Relaxed structures: In3GaAl2Sb6

In In3GaAl2Sb6, one In atom in 6 (site 1 of 2) was replaced by Ge, Hg or Tl. All runs used one cell of 24 atoms, in which the atoms and the lattice relaxed.

In3GaAl2Sb6 (P2), relaxed in r2SCAN+D3(BJ)-ATM:
{"group": "P2", "cell": {"a": 6.325, "b": 6.352, "c": 9.975, "beta": 108.47}, "sites": [["Al", "2e", 0.3335, 0, 0.667], ["Ga", "1a", 0, 0.0001, 0], ["In", "1c", 0.5, 0.5001, 0], ["In", "2e", 0.1664, 0.5, 0.3327], ["Sb", "1b", 0, 0.2335, 0.5], ["Sb", "1d", 0.5, 0.7663, 0.5], ["Sb", "2e", 0.1661, 0.7674, 0.8339], ["Sb", "2e", 0.3323, 0.2326, 0.1661]]}

Ge substituting for In (site 1 of 2) in In3GaAl2Sb6 (P2), 1 in 6, relaxed in r2SCAN:
24
Lattice="6.3283 0.0041 -6.3673 -6.3612 0.0033 -6.4002 -3.1718 9.4517 -0.0137" pbc="T T T"
Ga -0.036 0.031 -12.755
Sb -1.612 1.632 -11.274
Sb -1.623 7.905 -11.285
In 3.127 0.036 -9.564
Ge -0.026 3.11 -9.584
In -3.166 6.282 -9.594
In -6.343 9.429 -9.598
Sb -4.78 1.564 -7.896
Sb 1.541 1.644 -7.874
Sb -1.557 4.665 -7.929
Sb -4.745 7.854 -7.871
Sb 1.551 7.924 -7.859
Ga -0.01 0.014 -6.392
Al -3.189 3.127 -6.4
Al 3.156 3.192 -6.378
Al -6.365 6.297 -6.38
Al -0.012 6.293 -6.412
Sb -1.59 1.575 -4.902
Sb -4.815 4.673 -4.865
Sb 1.565 4.744 -4.889
Sb -1.606 7.871 -4.923
In -0.005 3.147 -3.192
In -3.21 6.312 -3.195
Sb -1.585 4.747 -1.503

Ge substituting for In (site 1 of 2) in In3GaAl2Sb6 (P2), 1 in 6, relaxed in PBEsol:
24
Lattice="6.3073 0.0022 -6.3397 -6.336 0.0032 -6.3683 -3.1615 9.4048 -0.0112" pbc="T T T"
Ga -0.03 0.03 -12.696
Sb -1.601 1.62 -11.22
Sb -1.615 7.866 -11.23
In 3.117 0.038 -9.521
Ge -0.025 3.09 -9.539
In -3.149 6.25 -9.547
In -6.315 9.375 -9.548
Sb -4.759 1.553 -7.861
Sb -1.548 4.637 -7.894
Sb 1.535 1.636 -7.839
Sb -4.721 7.811 -7.829
Sb 1.546 7.887 -7.821
Ga -0.007 0.014 -6.361
Al -3.178 3.113 -6.37
Al -0.013 6.26 -6.382
Al 3.146 3.178 -6.349
Al -6.341 6.264 -6.346
Sb -1.581 1.568 -4.879
Sb 1.559 4.721 -4.862
Sb -1.601 7.83 -4.897
Sb -4.798 4.646 -4.836
In -0.005 3.13 -3.177
In -3.203 6.284 -3.178
Sb -1.579 4.725 -1.5

Ge substituting for In (site 1 of 2) in In3GaAl2Sb6 (P2), 1 in 6, relaxed in r2SCAN+D3(BJ)-ATM:
24
Lattice="6.3048 0.0002 -6.348 -6.324 0.0027 -6.3673 -3.159 9.4062 -0.007" pbc="T T T"
Ga -0.021 0.02 -12.704
Sb -1.579 1.62 -11.228
Sb -1.602 7.857 -11.235
In -6.302 9.388 -9.553
In 3.118 0.035 -9.524
Ge -0.017 3.107 -9.544
In -3.142 6.25 -9.542
Sb -4.748 1.55 -7.857
Sb -1.549 4.637 -7.881
Sb 1.534 1.635 -7.844
Sb -4.717 7.819 -7.833
Sb 1.549 7.875 -7.827
Ga -0.004 0.013 -6.365
Al -3.17 3.111 -6.368
Al 3.148 3.168 -6.353
Al -0.012 6.26 -6.377
Al -6.326 6.266 -6.35
Sb -1.578 1.564 -4.879
Sb -4.782 4.647 -4.851
Sb 1.564 4.716 -4.867
Sb -1.595 7.835 -4.897
In -0.004 3.13 -3.175
In -3.196 6.28 -3.183
Sb -1.58 4.724 -1.495

Hg substituting for In (site 1 of 2) in In3GaAl2Sb6 (P2), 1 in 6, relaxed in r2SCAN:
24
Lattice="6.3076 -0.0084 -6.3846 -6.3013 0.0096 -6.3783 -3.1656 9.5351 0.0007" pbc="T T T"
Sb -1.534 1.604 -11.28
Sb -1.588 7.951 -11.28
In -3.127 0.034 -9.583
In 3.142 0.003 -9.553
Hg 0.004 3.179 -9.559
In -3.141 6.358 -9.548
Sb -4.727 1.59 -7.866
Sb 1.548 1.593 -7.877
Sb -1.557 4.755 -7.881
Sb 1.572 7.927 -7.878
Sb -4.728 7.975 -7.872
Ga 0.02 0.005 -6.373
Ga 6.295 -0.009 -6.388
Al -3.152 3.195 -6.38
Al 3.151 3.158 -6.382
Al -6.302 6.368 -6.385
Al -0.018 6.352 -6.375
Sb -1.58 1.583 -4.894
Sb -4.767 4.753 -4.897
Sb 1.581 4.763 -4.887
Sb -1.589 7.949 -4.88
In -0.003 3.17 -3.19
In -3.181 6.335 -3.208
Sb -1.589 4.765 -1.498

Hg substituting for In (site 1 of 2) in In3GaAl2Sb6 (P2), 1 in 6, relaxed in PBEsol:
24
Lattice="6.2864 -0.0097 -6.3496 -6.2855 0.0103 -6.3487 -3.158 9.4727 -0.0002" pbc="T T T"
Sb -1.531 1.601 -11.214
Sb -1.591 7.9 -11.222
In -3.125 0.035 -9.538
In 3.131 0.001 -9.501
Hg -0.001 3.154 -9.512
In -3.139 6.317 -9.499
Sb -1.553 4.718 -7.854
Sb -4.718 1.581 -7.828
Sb 1.537 1.588 -7.846
Sb -4.72 7.925 -7.836
Sb 1.566 7.874 -7.838
Al -6.287 6.323 -6.352
Ga 0.019 0.006 -6.343
Ga 6.272 -0.006 -6.349
Al 3.138 3.127 -6.348
Al -3.145 3.18 -6.349
Al -0.023 6.308 -6.343
Sb -1.576 1.572 -4.87
Sb -4.758 4.715 -4.863
Sb 1.574 4.731 -4.86
Sb -1.589 7.899 -4.856
In -0.005 3.148 -3.173
In -3.173 6.293 -3.193
Sb -1.587 4.733 -1.492

Hg substituting for In (site 1 of 2) in In3GaAl2Sb6 (P2), 1 in 6, relaxed in r2SCAN+D3(BJ)-ATM:
24
Lattice="6.2761 -0.0062 -6.3538 -6.2714 0.007 -6.3491 -3.1467 9.5024 0.0006" pbc="T T T"
Sb -1.526 1.597 -11.229
Sb -1.579 7.924 -11.228
In -3.112 0.034 -9.54
In 3.124 0.005 -9.508
Hg 0.002 3.167 -9.517
In -3.123 6.335 -9.504
Sb -4.704 1.583 -7.829
Sb 1.538 1.588 -7.836
Sb -1.547 4.739 -7.84
Sb -4.702 7.947 -7.835
Sb 1.565 7.901 -7.84
Al 3.136 3.15 -6.352
Al -3.137 3.181 -6.35
Al -6.27 6.346 -6.358
Ga 3.117 9.493 -6.359
Ga 0.019 0.004 -6.341
Al -0.015 6.332 -6.342
Sb -1.572 1.577 -4.87
Sb -4.743 4.736 -4.875
Sb 1.575 4.748 -4.862
Sb -1.579 7.923 -4.855
In -0.002 3.16 -3.176
In -3.165 6.312 -3.194
Sb -1.58 4.749 -1.49

Tl substituting for In (site 1 of 2) in In3GaAl2Sb6 (P2), 1 in 6, relaxed in r2SCAN:
24
Lattice="6.3596 -0.0006 -6.3902 -6.3599 0.0006 -6.3904 -3.1808 9.5164 -0.0001" pbc="T T T"
Sb -1.602 1.559 -11.316
Sb -1.596 7.935 -11.294
Tl 0 3.165 -9.585
In -3.186 6.356 -9.587
Sb -4.777 1.585 -7.876
Sb 1.603 1.556 -7.856
Sb -1.609 4.783 -7.863
Sb -4.768 7.946 -7.881
Sb 1.596 7.925 -7.883
Al -3.18 3.17 -6.39
Al 3.18 3.17 -6.39
Al -6.362 6.356 -6.399
Al 0.001 6.353 -6.382
Ga -3.182 9.51 -6.381
Sb -1.586 1.582 -4.902
Sb -4.754 4.781 -4.921
Sb 1.59 4.757 -4.896
Sb -1.594 7.935 -4.893
In 3.175 0.007 -3.192
In -0.001 3.167 -3.195
In -3.175 6.343 -3.195
In -6.356 9.51 -3.197
Sb -1.589 4.755 -1.492
Ga -3.18 9.508 -0.009

Tl substituting for In (site 1 of 2) in In3GaAl2Sb6 (P2), 1 in 6, relaxed in PBEsol:
24
Lattice="6.3368 -0.0014 -6.3582 -6.3365 0.0015 -6.3579 -3.1705 9.4663 0" pbc="T T T"
Sb -1.595 1.549 -11.258
Sb -1.592 7.895 -11.236
Tl 0 3.147 -9.537
In -3.175 6.322 -9.538
Sb 1.596 1.546 -7.819
Sb -4.761 1.576 -7.837
Sb -1.602 4.758 -7.827
Sb -4.75 7.905 -7.843
Sb 1.592 7.884 -7.844
Al -3.169 3.154 -6.358
Al 3.168 3.153 -6.358
Al -6.34 6.324 -6.367
Al 0.001 6.32 -6.35
Ga -3.172 9.46 -6.349
Sb -1.579 1.573 -4.876
Sb 1.583 4.731 -4.868
Sb -4.739 4.756 -4.893
Sb -1.591 7.895 -4.868
In 3.163 0.006 -3.176
In -0.001 3.149 -3.179
In -3.164 6.31 -3.179
In -6.333 9.46 -3.18
Sb -1.583 4.73 -1.488
Ga -3.169 9.458 -0.008

Tl substituting for In (site 1 of 2) in In3GaAl2Sb6 (P2), 1 in 6, relaxed in r2SCAN+D3(BJ)-ATM:
24
Lattice="6.3329 -0.0008 -6.3632 -6.3331 0.0008 -6.3634 -3.1677 9.4749 -0.0001" pbc="T T T"
Sb -1.595 1.552 -11.269
Sb -1.59 7.901 -11.248
Tl 0 3.151 -9.545
In -3.172 6.328 -9.546
Sb 1.596 1.549 -7.822
Sb -4.757 1.578 -7.842
Sb -1.602 4.762 -7.829
Sb -4.748 7.911 -7.847
Sb 1.589 7.891 -7.849
Al -3.167 3.155 -6.363
Al 3.166 3.156 -6.363
Al -6.336 6.328 -6.372
Al 0.001 6.325 -6.355
Ga -3.169 9.468 -6.354
Sb -1.579 1.575 -4.882
Sb 1.583 4.736 -4.876
Sb -4.735 4.76 -4.901
Sb -1.588 7.901 -4.873
In 3.162 0.007 -3.178
In -0.001 3.153 -3.182
In -3.163 6.315 -3.181
In -6.33 9.469 -3.184
Sb -1.582 4.734 -1.486
Ga -3.167 9.467 -0.009
